Relaxed structures: Ta3Nb

In Ta3Nb, every Nb atom was replaced by Ti, V or W. Each began in the structure of Ta3Nb, and the atoms and the lattice relaxed within its symmetry.

Ta3Ti (Cmmm), relaxed in PBE (VASP):
{"group": "Cmmm", "cell": {"a": 3.319, "b": 4.654, "c": 9.339}, "sites": [["Ta", "2b", 0, 0.5, 0], ["Ta", "4k", 0, 0, 0.2519], ["Ti", "2c", 0, 0.5, 0.5]]}

Ta3V (Cmmm), relaxed in PBE (VASP):
{"group": "Cmmm", "cell": {"a": 3.28, "b": 4.646, "c": 9.031}, "sites": [["Ta", "2b", 0, 0.5, 0], ["Ta", "4k", 0, 0, 0.2657], ["V", "2c", 0, 0.5, 0.5]]}

Ta3V (Cmmm), relaxed in r2SCAN (GPAW):
{"group": "Cmmm", "cell": {"a": 3.273, "b": 4.632, "c": 9.014}, "sites": [["Ta", "2b", 0, 0.5, 0], ["Ta", "4k", 0, 0, 0.2657], ["V", "2c", 0, 0.5, 0.5]]}

Ta3W (Cmmm), relaxed in PBE (VASP):
{"group": "Cmmm", "cell": {"a": 3.258, "b": 4.686, "c": 9.26}, "sites": [["Ta", "2b", 0, 0.5, 0], ["Ta", "4k", 0, 0, 0.2572], ["W", "2c", 0, 0.5, 0.5]]}

Ta3V (Cmmm), held on the lattice of Ta3Nb, relaxed in PBE (VASP):
{"group": "Cmmm", "cell": {"a": 3.32, "b": 4.699, "c": 9.367}, "sites": [["Ta", "2b", 0, 0.5, 0], ["Ta", "4k", 0, 0, 0.2654], ["V", "2c", 0, 0.5, 0.5]]}

Ta3V (Cmmm), held on the lattice of Ta3Nb, relaxed in r2SCAN (GPAW):
{"group": "Cmmm", "cell": {"a": 3.311, "b": 4.688, "c": 9.352}, "sites": [["Ta", "2b", 0, 0.5, 0], ["Ta", "4k", 0, 0, 0.2656], ["V", "2c", 0, 0.5, 0.5]]}
